Relaxed structures: GeSe

A uniaxial stress strained GeSe along [010]. Positive strain is tensile. The atoms and the rest of the lattice relaxed, so that the only stress is the imposed one.

GeSe (Pnma), -1.5% uniaxial strain along [010], relaxed in r2SCAN+rVV10 (VASP):
{"group": "Pnma", "cell": {"a": 11.021, "b": 3.747, "c": 4.602}, "sites": [["Ge", "4c", 0.1252, 0.25, 0.1142], ["Se", "4c", 0.1487, 0.75, 0.4859]]}

GeSe (Pnma), -1.5% uniaxial strain along [010], relaxed in rev-vdW-DF2 (VASP):
{"group": "Pnma", "cell": {"a": 11.042, "b": 3.839, "c": 4.442}, "sites": [["Ge", "4c", 0.1236, 0.25, 0.1142], ["Se", "4c", 0.1459, 0.75, 0.5042]]}

GeSe (Pnma), -0.75% uniaxial strain along [010], relaxed in r2SCAN+rVV10 (VASP):
{"group": "Pnma", "cell": {"a": 11.006, "b": 3.775, "c": 4.569}, "sites": [["Ge", "4c", 0.1251, 0.25, 0.113], ["Se", "4c", 0.1485, 0.75, 0.486]]}

GeSe (Pnma), -0.75% uniaxial strain along [010], relaxed in rev-vdW-DF2 (VASP):
{"group": "Pnma", "cell": {"a": 11.058, "b": 3.869, "c": 4.406}, "sites": [["Ge", "4c", 0.1246, 0.25, 0.1127], ["Se", "4c", 0.1454, 0.75, 0.5053]]}

GeSe (Pnma), +0.75% uniaxial strain along [010], relaxed in r2SCAN+rVV10 (VASP):
{"group": "Pnma", "cell": {"a": 11.003, "b": 3.832, "c": 4.501}, "sites": [["Ge", "4c", 0.1256, 0.25, 0.1134], ["Se", "4c", 0.1479, 0.75, 0.4895]]}

GeSe (Pnma), +0.75% uniaxial strain along [010], relaxed in rev-vdW-DF2 (VASP):
{"group": "Pnma", "cell": {"a": 11.091, "b": 3.927, "c": 4.338}, "sites": [["Ge", "4c", 0.1265, 0.25, 0.1095], ["Se", "4c", 0.1443, 0.75, 0.5072]]}

GeSe (Pnma), +1.5% uniaxial strain along [010], relaxed in r2SCAN+rVV10 (VASP):
{"group": "Pnma", "cell": {"a": 11.003, "b": 3.861, "c": 4.471}, "sites": [["Ge", "4c", 0.1258, 0.25, 0.1126], ["Se", "4c", 0.1477, 0.75, 0.4901]]}

GeSe (Pnma), +1.5% uniaxial strain along [010], relaxed in rev-vdW-DF2 (VASP):
{"group": "Pnma", "cell": {"a": 11.103, "b": 3.956, "c": 4.298}, "sites": [["Ge", "4c", 0.1276, 0.25, 0.1061], ["Se", "4c", 0.1436, 0.75, 0.5072]]}

GeSe (Pnma), +1.5% uniaxial strain along [010], other dimensions held, relaxed in r2SCAN+rVV10 (VASP):
{"group": "Pnma", "cell": {"a": 11.012, "b": 3.861, "c": 4.536}, "sites": [["Ge", "4c", 0.1259, 0.25, 0.1141], ["Se", "4c", 0.1483, 0.75, 0.4865]]}

GeSe (Pnma), +1.5% uniaxial strain along [010], other dimensions held, relaxed in rev-vdW-DF2 (VASP):
{"group": "Pnma", "cell": {"a": 11.075, "b": 3.956, "c": 4.372}, "sites": [["Ge", "4c", 0.1264, 0.25, 0.1115], ["Se", "4c", 0.1446, 0.75, 0.5046]]}
